Computed properties of CsRbNa4AsP (C2)

This crystal was built from CsRbLi4As2 (Pmm2) by replacing Li by Na, then replacing 50% of the As by P in an ordered pattern.

HSE06: hybrid DFT (VASP), gave the structure
r2SCAN: meta-GGA DFT (VASP), relaxed for itself
SevenNet-0: machine-learned potential, relaxed for itself

Computing times, on virtual CPUs of a shared Intel Xeon server
Method | k-points | One run
HSE06 (VASP) | 2×2×2 | 3.7 min on 16 CPUs
r2SCAN (VASP) | 4×4×4 | 5.4 min on 12 CPUs
r2SCAN+D3(BJ) (VASP) | 4×4×4 | 12 min on 4 CPUs
rMS-RPBEl (VASP) | 4×4×4 | 8 min on 4 CPUs
M06-SX (VASP) | 2×2×2 | 5 min on 12 CPUs
SevenNet-0 | n/a | under 1 s on 1 CPU
One run is the wall time to compute the 16-atom cell from scratch, at fixed geometry with those k-points, plus any analysis of its bands, orbitals and charges, which differs between methods. Semilocal runs correct the energies, forces and stresses of HSE06 (VASP) for a coarse k-mesh, and a single run's time leaves them out.

The formation energy's elemental references include orthorhombic P. The HSE06 k-mesh is coarse, which can put its gap about 0.05 eV off.

The crystal is monoclinic (C2). Its primitive cell in POSCAR format:
CsRbNa4AsP
1.0
6.9206 0 -5.0247
-6.925 0 -5.0306
0.0022 7.3509 5.0276
Na P As Rb Cs
8 2 2 2 2
Direct
0.3497 0.128 0.4868
0.8591 0.6471 0.4969
0.6371 0.8588 0.4868
0.1378 0.3498 0.4969
0.2487 0.9698 0.7103
0.7399 0.4492 0.6967
0.4567 0.7475 0.6967
0.9616 0.2405 0.7103
0.6438 0.1438 0.7876
0.9565 0.9565 0.413
0.1504 0.6504 0.8009
0.4487 0.4487 0.3974
0.0782 0.5773 0.1653
0.5871 0.088 0.1653
0.002 0.0055 0.024
0.522 0.5185 0.024

Band gap (eV): HSE06 gives 0.72, r2SCAN gives 0.57
Formation energy (eV/atom): HSE06 gives −0.367, r2SCAN gives −0.458, SevenNet-0 gives −0.323
Volume per atom (Å³): HSE06 gives 31.98, r2SCAN gives 31.81, SevenNet-0 gives 33.36
Bulk modulus (GPa): SevenNet-0 gives 13

In HSE06 the gap is indirect; the valence edge is mainly As p and P p. Local-orbital PBEsol in the program SIESTA disagrees on the band gap, giving 0.11 eV. WC in the program GPAW disagrees on the band gap, giving 0.14 eV.

At 0 K, SevenNet-0 finds no imaginary vibration in a supercell of 64 atoms.